Relaxed structures: NbPBr

In NbPBr, every Br atom was replaced by F or I. Each began in the structure of NbPBr, and the atoms and the lattice relaxed within its symmetry.

NbPF (P-6m2), unstable to distortion according to a learned potential, relaxed in PBE+D3(BJ):
{"group": "P-6m2", "cell": {"a": 2.895, "c": 12.789}, "sites": [["F", "2i", "2/3", "1/3", 0.3838], ["Nb", "1b", 0, 0, 0.5], ["Nb", "1e", "2/3", "1/3", 0], ["P", "2g", 0, 0, 0.1551]]}

NbPI (P-6m2), held on the lattice of NbPBr, relaxed in PBE+D3(BJ):
{"group": "P-6m2", "cell": {"a": 3.265, "c": 12.581}, "sites": [["I", "2i", "2/3", "1/3", 0.3383], ["Nb", "1b", 0, 0, 0.5], ["Nb", "1e", "2/3", "1/3", 0], ["P", "2g", 0, 0, 0.1298]]}
